Relaxed structures: Zr8C4O3

One point defect at a time was put into Zr8C4O3: O vacancy (site 1 of 2); H interstitial. The perfect cell has 30 atoms. Its lattice was held, and the atoms relaxed.

Zr8C4O3 (C2/m), relaxed in r2SCAN+D3(BJ)-ATM:
{"group": "C2/m", "cell": {"a": 9.261, "b": 9.305, "c": 6.543, "beta": 134.77}, "sites": [["C", "2a", 0, 0, 0], ["C", "2d", 0, 0.5, 0.5], ["C", "4e", 0.25, 0.25, 0], ["O", "2c", 0, 0, 0.5], ["O", "4f", 0.25, 0.25, 0.5], ["Zr", "4g", 0, 0.2428, 0], ["Zr", "4h", 0, 0.2592, 0.5], ["Zr", "4i", 0.2474, 0, 0.0011], ["Zr", "4i", 0.2479, 0, 0.4844]]}

A neutral O vacancy (site 1 of 2) in Zr8C4O3 (C2/m), 30-atom cell, relaxed in r2SCAN:
{"group": "C2/m", "cell": {"a": 9.315, "b": 9.326, "c": 9.283, "beta": 90.24}, "sites": [["C", "2b", 0, 0.5, 0], ["C", "2c", 0, 0, 0.5], ["C", "4e", 0.25, 0.25, 0], ["C", "4f", 0.25, 0.25, 0.5], ["C", "4i", 0.2494, 0.5, 0.749], ["O", "2d", 0, 0.5, 0.5], ["O", "8j", 0.0001, 0.2528, 0.2529], ["Zr", "4g", 0, 0.2581, 0], ["Zr", "4h", 0, 0.2401, 0.5], ["Zr", "4i", 0.0063, 0, 0.257], ["Zr", "4i", 0.0081, 0.5, 0.7542], ["Zr", "4i", 0.2461, 0.5, 0.9977], ["Zr", "4i", 0.2493, 0, 0.4962], ["Zr", "8j", 0.2497, 0.2423, 0.2482]]}

A neutral O vacancy (site 1 of 2) in Zr8C4O3 (C2/m), 30-atom cell, relaxed in PBEsol:
{"group": "C2/m", "cell": {"a": 9.232, "b": 9.242, "c": 9.212, "beta": 90.23}, "sites": [["C", "2b", 0, 0.5, 0], ["C", "2c", 0, 0, 0.5], ["C", "4e", 0.25, 0.25, 0], ["C", "4f", 0.25, 0.25, 0.5], ["C", "4i", 0.2499, 0, 0.2507], ["O", "2d", 0, 0.5, 0.5], ["O", "8j", 0.0001, 0.2517, 0.7482], ["Zr", "4g", 0, 0.2577, 0], ["Zr", "4h", 0, 0.242, 0.5], ["Zr", "4i", 0.0059, 0, 0.2571], ["Zr", "4i", 0.0078, 0.5, 0.753], ["Zr", "4i", 0.2459, 0.5, 0.9975], ["Zr", "4i", 0.2495, 0, 0.4963], ["Zr", "8j", 0.2496, 0.2428, 0.2484]]}

A neutral O vacancy (site 1 of 2) in Zr8C4O3 (C2/m), 30-atom cell, relaxed in r2SCAN+D3(BJ)-ATM:
{"group": "C2/m", "cell": {"a": 9.29, "b": 9.305, "c": 9.261, "beta": 90.28}, "sites": [["C", "2b", 0, 0.5, 0], ["C", "2c", 0, 0, 0.5], ["C", "4e", 0.25, 0.25, 0], ["C", "4f", 0.25, 0.25, 0.5], ["C", "4i", 0.2495, 0.5, 0.749], ["O", "2d", 0, 0.5, 0.5], ["O", "8j", 0.0001, 0.2527, 0.2528], ["Zr", "4g", 0, 0.2578, 0], ["Zr", "4h", 0, 0.2404, 0.5], ["Zr", "4i", 0.006, 0, 0.2567], ["Zr", "4i", 0.0078, 0.5, 0.754], ["Zr", "4i", 0.2463, 0.5, 0.9979], ["Zr", "4i", 0.2494, 0, 0.4964], ["Zr", "8j", 0.2498, 0.2426, 0.2482]]}

A neutral H interstitial in Zr8C4O3 (C2/m), 30-atom cell, relaxed in r2SCAN:
{"group": "C2/m", "cell": {"a": 9.315, "b": 9.326, "c": 9.283, "beta": 90.24}, "sites": [["C", "2a", 0, 0, 0], ["C", "2d", 0, 0.5, 0.5], ["C", "4i", 0.25, 0.5, 0.2499], ["C", "8j", 0.0002, 0.2493, 0.7496], ["H", "2b", 0, 0.5, 0], ["O", "4e", 0.25, 0.25, 0], ["O", "4f", 0.25, 0.25, 0.5], ["O", "4i", 0.2488, 0, 0.252], ["Zr", "4g", 0, 0.2445, 0], ["Zr", "4h", 0, 0.2573, 0.5], ["Zr", "4i", 0.0004, 0.5, 0.7474], ["Zr", "4i", 0.0011, 0, 0.755], ["Zr", "4i", 0.242, 0.5, 0.4936], ["Zr", "4i", 0.2449, 0, 0.9943], ["Zr", "8j", 0.2496, 0.2593, 0.2499]]}

A neutral H interstitial in Zr8C4O3 (C2/m), 30-atom cell, relaxed in PBEsol:
{"group": "C2/m", "cell": {"a": 9.232, "b": 9.242, "c": 9.212, "beta": 90.23}, "sites": [["C", "2a", 0, 0, 0], ["C", "2d", 0, 0.5, 0.5], ["C", "4i", 0.2499, 0.5, 0.2498], ["C", "8j", 0.0002, 0.2495, 0.7497], ["H", "2b", 0, 0.5, 0], ["O", "4e", 0.25, 0.25, 0], ["O", "4f", 0.25, 0.25, 0.5], ["O", "4i", 0.249, 0, 0.2517], ["Zr", "4g", 0, 0.2444, 0], ["Zr", "4h", 0, 0.2569, 0.5], ["Zr", "4i", 0.0003, 0.5, 0.7472], ["Zr", "4i", 0.0012, 0, 0.7547], ["Zr", "4i", 0.2422, 0.5, 0.4946], ["Zr", "4i", 0.2446, 0, 0.9953], ["Zr", "8j", 0.2497, 0.2576, 0.25]]}

A neutral H interstitial in Zr8C4O3 (C2/m), 30-atom cell, relaxed in r2SCAN+D3(BJ)-ATM:
{"group": "C2/m", "cell": {"a": 9.29, "b": 9.305, "c": 9.261, "beta": 90.28}, "sites": [["C", "2a", 0, 0, 0], ["C", "2d", 0, 0.5, 0.5], ["C", "4i", 0.25, 0, 0.7501], ["C", "8j", 0.0002, 0.2494, 0.7496], ["H", "2b", 0, 0.5, 0], ["O", "4e", 0.25, 0.25, 0], ["O", "4f", 0.25, 0.25, 0.5], ["O", "4i", 0.2488, 0, 0.2519], ["Zr", "4g", 0, 0.2447, 0], ["Zr", "4h", 0, 0.257, 0.5], ["Zr", "4i", 0.0004, 0.5, 0.7476], ["Zr", "4i", 0.0011, 0, 0.7547], ["Zr", "4i", 0.2424, 0.5, 0.4938], ["Zr", "4i", 0.2451, 0, 0.9946], ["Zr", "8j", 0.2497, 0.259, 0.2499]]}
